Crystal record: AlBCTe (P3m1)

AlBCTe was built from AlBCS (P3m1; itself made from BN by substitution) by replacing S by Te.

Method
Structure relaxed by rVV10 in our DFT code. Relaxed separately: r2SCAN+rVV10 (our DFT code) and LDA (GPAW).

Computing times, on virtual CPUs of a shared Intel Xeon (Granite Rapids) server
Method | k-points | One run
rVV10 (our DFT code) | 15×15×6 | 54 s on 1 CPU
LDA (GPAW) | 15×15×6 | not given
r2SCAN+rVV10 (our DFT code) | 15×15×6 | 1.9 min on 1 CPU
One run is the wall time to compute the 4-atom cell from scratch, at fixed geometry with those k-points, plus any analysis of its bands, orbitals and charges, which differs between methods.

The cell's proportions changed by 29% as it relaxed. A machine-learned potential finds that this structure, once disturbed, distorts and gains at least 281 meV per atom. The density of states is a broadened average over interpolated bands, and can be 20% or more from the value at the Fermi level itself. The formation energy's elemental references include diamond-cubic C. The Fermi velocity is from interpolated bands, which at times puts it 10 to 20% too low. The geometry comes from the rVV10 functional, which tends to make lattice constants too large, by up to about 3%.

Structure
Trigonal, P3m1 (No. 156), with a = 2.898 Å, c = 8.700 Å
B 1b (1/3, 2/3, 0.082)
C 1a (0, 0, 0.077)
Al 1c (2/3, 1/3, 0.857)
Te 1a (0, 0, 0.483)

Stability
At 0 K, rVV10 finds it unstable, with imaginary vibration at the zone centre (down to 79i cm⁻¹). In rVV10 it is unstable against its elements.

Properties
Property | rVV10 | r2SCAN+rVV10 | LDA
Formation energy (eV/atom) | 0.449 | n/a | n/a
Volume per atom (Å³) | 15.82 | 15.21 | 14.35
Density of states at E_F (states/eV per atom) | 0.28 | 0.25 | 0.26
Highest phonon at Γ (cm⁻¹) | 912 | n/a | n/a
Mean Fermi velocity (10⁵ m/s) | 9.1 | 10.1 | 10.3

It has no band gap in rVV10.